Relaxed structures: BaAsF

Films of BaAsF were cut with (001), (100) or (110) faces. Each has the bulk's composition, and bare surfaces. Indices refer to the conventional cell of the ordered crystal (Cmcm). The in-plane lattice was held at the bulk's, and all atoms relaxed.

The (001) surface of BaAsF (Cmcm), 10.7 Å film, relaxed in r2SCAN:
15
Lattice="4.5121 0 0 -2.256 7.3734 0 0 0 21.5977" pbc="T T F"
Ba 0 2.193 6.545
F 2.256 3.404 6.508
As 0 6.941 6.759
Ba 2.256 5.144 8.518
F 0 3.711 8.595
As 2.256 0.713 8.808
Ba 0 2.329 10.799
F 2.256 3.681 10.799
As 0 6.605 10.799
As 2.256 0.713 12.789
F 0 3.711 13.003
Ba 2.256 5.144 13.079
As 0 6.941 14.839
Ba 0 2.193 15.053
F 2.256 3.404 15.09

The (001) surface of BaAsF (Cmcm), 10.7 Å film, relaxed in PBEsol:
15
Lattice="4.4369 0 0 -2.2184 7.2826 0 0 0 21.5977" pbc="T T F"
F 2.218 3.377 6.539
Ba 0 2.171 6.591
As 0 6.838 6.762
F 0 3.667 8.624
Ba 2.218 5.096 8.553
As 2.218 0.712 8.805
Ba 0 2.272 10.799
F 2.218 3.619 10.799
As 0 6.511 10.799
As 2.218 0.712 12.793
F 0 3.667 12.974
Ba 2.218 5.096 13.045
As 0 6.838 14.836
Ba 0 2.171 15.007
F 2.218 3.377 15.059

The (100) surface of BaAsF (Cmcm), 8.9 Å film, relaxed in r2SCAN:
24
Lattice="14.7468 0 0 0 4.3312 0 0 0 19.6554" pbc="T T F"
As 0.676 1.083 6.457
As 14.071 3.248 6.457
F 11.112 1.083 6.581
F 3.635 3.248 6.581
Ba 4.842 1.083 6.67
Ba 9.905 3.248 6.67
As 7.97 1.083 8.41
As 6.777 3.248 8.41
F 3.635 1.083 8.811
Ba 12.727 1.083 8.788
Ba 2.019 3.248 8.788
F 11.112 3.248 8.811
F 11.008 1.083 10.845
F 3.739 3.248 10.845
Ba 5.354 1.083 10.868
Ba 9.393 3.248 10.868
As 0.597 1.083 11.246
As 14.15 3.248 11.246
Ba 12.215 1.083 12.986
Ba 2.531 3.248 12.986
F 3.739 1.083 13.074
F 11.008 3.248 13.074
As 8.049 1.083 13.198
As 6.698 3.248 13.198

The (100) surface of BaAsF (Cmcm), 8.9 Å film, relaxed in PBEsol:
24
Lattice="14.5652 0 0 0 4.2988 0 0 0 19.6554" pbc="T T F"
As 0.677 1.075 6.511
As 13.889 3.224 6.511
F 10.92 1.075 6.579
F 3.645 3.224 6.579
Ba 4.845 1.075 6.729
Ba 9.72 3.224 6.729
As 7.886 1.075 8.508
As 6.679 3.224 8.508
F 3.612 1.075 8.814
Ba 12.561 1.075 8.773
Ba 2.004 3.224 8.773
F 10.953 3.224 8.814
F 10.895 1.075 10.842
F 3.67 3.224 10.842
Ba 5.278 1.075 10.882
Ba 9.287 3.224 10.882
As 0.603 1.075 11.147
As 13.962 3.224 11.147
Ba 12.127 1.075 12.927
Ba 2.438 3.224 12.927
F 3.638 1.075 13.076
As 7.959 1.075 13.144
As 6.606 3.224 13.144
F 10.928 3.224 13.076

The (110) surface of BaAsF (Cmcm), 8.5 Å film, relaxed in r2SCAN:
12
Lattice="4.3312 0 0 0 7.7108 0 0 0 20.2176" pbc="T T F"
Ba 3.248 5.684 6.718
F 1.083 4.42 6.829
As 3.248 1.248 7.56
As 1.083 0.097 8.275
F 3.248 4.916 9.065
Ba 1.083 3.337 9.371
Ba 3.248 6.993 10.847
F 1.083 5.414 11.152
As 3.248 2.521 11.943
As 1.083 1.37 12.658
F 3.248 5.91 13.388
Ba 1.083 4.646 13.5

The (110) surface of BaAsF (Cmcm), 8.5 Å film, relaxed in PBEsol:
12
Lattice="4.2988 0 0 0 7.613 0 0 0 20.2176" pbc="T T F"
F 1.075 4.382 6.833
Ba 3.224 5.63 6.761
As 3.224 1.231 7.644
As 1.075 0.083 8.345
F 3.224 4.856 9.07
Ba 1.075 3.294 9.374
Ba 3.224 6.904 10.843
F 1.075 5.343 11.147
As 3.224 2.503 11.873
As 1.075 1.355 12.573
F 3.224 5.817 13.385
Ba 1.075 4.568 13.457
